Relaxed structures: MgZnO2

The amount of Ni in MgZnO2 was varied, by putting it in place of one Zn atom (site 1 of 4) in cells of 32 and 16 atoms. In each cell the atoms and the lattice relaxed.

MgZnO2 (Cm), relaxed in r2SCAN (VASP):
{"group": "Cm", "cell": {"a": 21.361, "b": 3.264, "c": 5.617, "beta": 105.06}, "sites": [["Mg", "2a", 0.0005, 0.5, 0.8299], ["Mg", "2a", 0.1253, 0.5, 0.2952], ["Mg", "2a", 0.2508, 0, 0.5849], ["Mg", "2a", 0.3758, 0, 0.0468], ["O", "2a", 0.029, 0, 0.6966], ["O", "2a", 0.0297, 0.5, 0.1926], ["O", "2a", 0.1536, 0.5, 0.9882], ["O", "2a", 0.1553, 0, 0.4843], ["O", "2a", 0.2786, 0.5, 0.4487], ["O", "2a", 0.2803, 0, 0.9462], ["O", "2a", 0.404, 0.5, 0.2363], ["O", "2a", 0.4048, 0, 0.7416], ["Zn", "2a", 0.0004, 0, 0.3334], ["Zn", "2a", 0.1257, 0, 0.7882], ["Zn", "2a", 0.2503, 0.5, 0.0839], ["Zn", "2a", 0.3753, 0.5, 0.5426]]}

MgZnO2 (Cm), relaxed in PBEsol (VASP):
{"group": "Cm", "cell": {"a": 21.385, "b": 3.272, "c": 5.612, "beta": 104.95}, "sites": [["Mg", "2a", 0.0004, 0.5, 0.8273], ["Mg", "2a", 0.1251, 0.5, 0.2952], ["Mg", "2a", 0.251, 0, 0.585], ["Mg", "2a", 0.3759, 0, 0.0497], ["O", "2a", 0.0293, 0.5, 0.1914], ["O", "2a", 0.0294, 0, 0.6951], ["O", "2a", 0.1537, 0.5, 0.9869], ["O", "2a", 0.1554, 0, 0.4842], ["O", "2a", 0.2787, 0.5, 0.448], ["O", "2a", 0.2802, 0, 0.9478], ["O", "2a", 0.4044, 0, 0.7415], ["O", "2a", 0.4044, 0.5, 0.2391], ["Zn", "2a", 0.0005, 0, 0.3322], ["Zn", "2a", 0.1258, 0, 0.7883], ["Zn", "2a", 0.2502, 0.5, 0.0835], ["Zn", "2a", 0.375, 0.5, 0.5442]]}

Ni substituting for Zn (site 1 of 4) in MgZnO2 (Cm), 12.5% Ni, spin-polarized, relaxed in r2SCAN (VASP):
32
Lattice="-1.4544 3.2547 5.4563 1.456 3.2605 -5.4593 -10.6314 1.6262 0.0508" pbc="T T T"
Zn -1.518 3.261 -4.303
O 0.423 3.263 -3.854
Mg -4.483 3.258 -3.171
Zn -7.2 4.887 -2.917
O -2.577 3.258 -2.637
O -5.268 4.884 -2.411
Ni 0.445 3.253 -1.885
Mg -2.237 1.633 -1.589
Mg -2.232 4.884 -1.594
O -8.286 4.883 -1.265
O -0.339 1.648 -1.031
O -0.334 4.866 -1.04
Zn -5.21 1.624 -0.429
Zn -5.202 4.878 -0.432
Mg -7.942 3.262 -0.22
Mg -7.94 6.506 -0.224
O -3.281 1.635 0.081
O -3.275 4.882 0.076
O -6.045 3.257 0.329
O -6.042 6.507 0.323
Mg -0.245 1.649 0.924
Mg -0.245 4.87 0.916
Zn -2.982 3.259 1.176
O -8.966 3.259 1.459
O -8.967 6.51 1.453
O -1.056 3.261 1.68
Mg -5.944 3.254 2.292
Zn -8.644 4.888 2.544
O -4.045 3.256 2.836
O -6.714 4.886 3.049
Zn -0.986 3.255 3.652
O -9.697 4.882 4.21

Ni substituting for Zn (site 1 of 4) in MgZnO2 (Cm), 12.5% Ni, spin-polarized, relaxed in PBEsol (VASP):
32
Lattice="-1.457 3.2602 5.4575 1.4573 3.2634 -5.4594 -10.636 1.6304 0.0537" pbc="T T T"
Zn -1.515 3.264 -4.296
O 0.422 3.265 -3.841
Mg -4.49 3.263 -3.179
Zn -7.2 4.892 -2.927
O -2.581 3.263 -2.639
O -5.274 4.891 -2.41
Ni 0.435 3.257 -1.878
Mg -2.234 1.637 -1.587
Mg -2.225 4.888 -1.591
O -8.307 4.89 -1.295
O -0.33 1.659 -1.017
O -0.322 4.864 -1.024
Zn -5.213 1.632 -0.428
Zn -5.199 4.891 -0.435
Mg -7.951 3.272 -0.236
Mg -7.953 6.513 -0.241
O -3.286 1.636 0.089
O -3.277 4.889 0.085
O -6.047 3.268 0.317
O -6.048 6.517 0.309
Mg -10.879 3.284 1.001
Mg -10.88 6.502 0.995
Zn -2.989 3.262 1.18
O -8.957 3.268 1.461
O -8.958 6.515 1.457
O -1.071 3.264 1.699
Mg -5.95 3.26 2.287
Zn -8.638 4.893 2.547
O -4.047 3.26 2.839
O -6.716 4.894 3.055
Zn -0.997 3.263 3.665
O -9.709 4.892 4.198

Ni substituting for Zn (site 1 of 4) in MgZnO2 (Cm), 25% Ni, spin-polarized, relaxed in r2SCAN (VASP):
16
Lattice="0 3.3052 0 -1.456 0 5.4005 10.5796 -1.6526 -0.0666" pbc="T T T"
O 7.326 0 0.036
O 4.57 1.653 0.234
Mg -0.257 1.653 0.953
Zn 7.621 1.653 1.092
O 1.666 1.653 1.387
O 9.548 1.653 1.592
Mg 4.655 1.653 2.198
Zn 1.969 0 2.441
O 6.555 1.653 2.751
O 3.905 0 2.936
Ni 9.555 1.653 3.557
Mg 6.895 0 3.756
O 0.895 0 4.091
O 8.798 0 4.31
Zn 3.94 0 4.914
Mg 1.21 1.653 5.095

Ni substituting for Zn (site 1 of 4) in MgZnO2 (Cm), 25% Ni, spin-polarized, relaxed in PBEsol (VASP):
16
Lattice="0 3.2874 0 -1.456 0 5.4271 10.5543 -1.6437 -0.0736" pbc="T T T"
O 7.316 0 0.03
O 4.551 1.644 0.227
Mg -0.242 1.644 0.969
Zn 7.609 1.644 1.099
O 1.682 1.644 1.397
O 9.524 1.644 1.597
Mg 4.633 1.644 2.197
Zn 1.959 0 2.459
O 6.542 1.644 2.752
O 3.889 0 2.963
Ni 9.498 1.644 3.576
Mg 6.887 0 3.771
O 0.859 0 4.086
O 8.814 0 4.328
Zn 3.932 0 4.935
Mg 1.183 1.644 5.105
